Crystal record: ScGeSbTe3Se (Pm)

This crystal was modelled from ScGeSbTe4 (R3m; itself made from GeSb2Te4 by substitution) by replacing 25% of the Te by Se in an ordered pattern.

rev-vdW-DF2: plane-wave DFT (VASP), gave the structure
HSE06: hybrid DFT (VASP), at the rev-vdW-DF2 geometry

Computing times, on virtual CPUs of a shared server
Method | k-points | One run
rev-vdW-DF2 (VASP) | 7×4×2 | 2.8 min on 12 CPUs
HSE06 (VASP) | 4×3×1 | 4.1 min on 8 CPUs
One run is the wall time to compute the 14-atom cell from scratch, at fixed geometry with those k-points, plus any analysis of its bands, orbitals and charges, which differs between methods.

The HSE06 k-mesh misses a band edge, which was reached by a step of 0.18 eV along the rev-vdW-DF2 bands. Spin-orbit coupling is left out of the properties listed below, though the crystal holds Te.

The crystal is monoclinic (Pm). Its primitive cell in extended XYZ format, in Å:
14
Lattice="-2.0592 -3.5666 0 -6.1729 3.5639 -0.0028 2.0529 -1.1852 -13.5747" pbc="T T T"
Sc -4.033 2.328 -13.561
Sc -4.209 0.052 -0.041
Ge -6.264 1.239 -3.979
Ge -1.955 1.128 -3.935
Sb 0.025 -2.392 -9.724
Sb -2.093 1.209 -9.756
Se -0.008 0.005 -5.316
Se -4.111 -0.004 -12.068
Te -4.101 -0.01 -5.399
Te -4.135 2.387 -7.936
Te -2.056 -1.191 -8.036
Te -0.015 0.009 -11.917
Te -4.116 2.376 -1.758
Te -2.064 -1.186 -1.617

Method | Band gap (eV) | Formation energy (eV/atom) | Volume per atom (Å³)
rev-vdW-DF2 | 0.00 | −0.556 | 28.46
HSE06 | 0.31 | n/a | n/a

It has no band gap in rev-vdW-DF2.

Its rev-vdW-DF2 energy of mixing from ScGeSbTe4 and ScGeSbSe4 in the R3m structure is +7 meV/atom.